CuMgSe2 (P-6m2)

CuMgSe2 was derived from CuZnS2 (P-6m2; itself made from CuS by substitution) by replacing Zn by Co, then replacing Co by Mg, then replacing S by Se.

PBE+D3(BJ): plane-wave DFT (VASP), gave the structure

Computing times, on virtual CPUs of a shared server
Method | k-points | One run
PBE+D3(BJ) (VASP) | 9×9×2 | 2 min on 4 CPUs
One run is the wall time to compute the 12-atom cell from scratch, at fixed geometry with those k-points, plus any analysis of its bands, orbitals and charges, which differs between methods.

A machine-learned potential finds that this structure, once disturbed, distorts and gains at least 124 meV per atom. The density of states is a broadened average over interpolated bands, and can be 20% or more from the value at the Fermi level itself.

Property | PBE+D3(BJ)
Formation energy (eV/atom) | −0.436
Volume per atom (Å³) | 22.68
Density of states within 0.4 eV of E_F (states/eV per atom) | 0.45

It has no band gap in PBE+D3(BJ), and the states at the Fermi level are mainly Se p.

The crystal is hexagonal (P-6m2). Its primitive cell in extended XYZ format, in Å:
12
Lattice="4.1472 0 0 -2.0736 3.5916 0 0 0 18.2735" pbc="T T T"
Se 2.074 1.197 3.398
Se 2.074 1.197 12.116
Se 2.074 1.197 6.157
Se 2.074 1.197 14.875
Se 0 2.394 9.137
Se 0 0 0
Cu 0 2.394 11.706
Cu 0 2.394 6.567
Cu 0 2.394 0
Mg 0 0 2.585
Mg 0 0 15.689
Mg 0 0 9.137